Tetragonal Fe5Sn from first principles

Fe5Sn was derived from Fe5Si (P4/mmm) by replacing Si by Sn.

Method
Structure relaxed by r2SCAN in our DFT code. Relaxed separately: the hybrid HSE06 (our DFT code), PBEsol (our DFT code) and the machine-learned potential PET-OMat-S.

Computing times, on virtual CPUs of a shared AMD EPYC server
Method | k-points | One run
r2SCAN (our DFT code) | 13×13×5 | 80 s on 1 CPU
r2SCAN (VASP) | 13×13×5 | not given
PBEsol (our DFT code) | 13×13×5 | 45 s on 1 CPU
r2SCAN+SOC (VASP) | 13×13×5 | not given
r2SCAN+rVV10 (our DFT code) | 13×13×5 | 47 s on 1 CPU
MS1 (VASP) | 13×13×5 | not given
HSE06 (our DFT code) | 11×11×4 | 96 s on 12 CPUs
PET-OMat-S | n/a | under 1 s on 1 CPU
PBEsol+DMFT (w2dynamics) | 16×16×6 | not given
One run is the wall time to compute the 6-atom cell from scratch, at fixed geometry with those k-points, plus any analysis of its bands, orbitals and charges, which differs between methods. DMFT's k-points and times are for primitive cells, which can have fewer atoms, and one run covers its bands and all the iterations of its loop.

r2SCAN tends to overstate a metal's moments. HSE06 tends to make a metal's bands too wide and its moments too large, so a GGA is often nearer to measurement. The density of states is a broadened average over interpolated bands, and can be 20% or more from the value at the Fermi level itself. Bulk Fe5Sn was computed with parallel spins. At its relaxed geometry under PBEsol, the lower of two antiparallel starts ends within 15 meV per magnetic atom, so the true order is left open. That test may not hold for r2SCAN, which finds much larger moments.

Properties
Formation energy (eV/atom): r2SCAN gives 0.123, HSE06 gives 0.055, PBEsol gives 0.111, PET-OMat-S gives 0.115
Spin moment per atom (μB): r2SCAN gives 2.22, HSE06 gives 2.47, PBEsol gives 1.75
Volume per atom (Å³): r2SCAN gives 13.39, HSE06 gives 14.24, PBEsol gives 12.32, PET-OMat-S gives 12.97
Bulk modulus (GPa): r2SCAN gives 128, HSE06 gives 105, PBEsol gives 146, PET-OMat-S gives 83
Density of states at E_F (states/eV per atom): r2SCAN gives 0.61, HSE06 gives 0.45, PBEsol gives 1.03
Shear modulus (GPa): r2SCAN gives 49, HSE06 gives 52, PBEsol gives 64, PET-OMat-S gives 56
Highest phonon at Γ (cm⁻¹): HSE06 gives 254, PBEsol gives 300, PET-OMat-S gives 271

It has no band gap in r2SCAN, and the states at the Fermi level are mainly Fe d. It has none in HSE06 either. Dynamical mean-field theory (PBEsol+DMFT in w2dynamics; U = 6.6 eV and J = 0.82 eV on Fe d) describes the paramagnet at 600 K. Such results depend on U and J. The paramagnet is a bad metal, in which d electrons of Fe scatter too strongly to form quasiparticles, so it has no mass enhancement. It has unscreened d moments of up to 2.2 μB.

Stability
At 0 K, PBEsol finds no imaginary vibration at the zone centre. In r2SCAN it is unstable against its elements.

Structure
Tetragonal, P4/mmm (No. 123), with a = 3.102 Å, c = 8.349 Å
Sn 1d (1/2, 1/2, 1/2)
Fe 1a (0, 0, 0), 2g (0, 0, 0.303), 2h (1/2, 1/2, 0.159)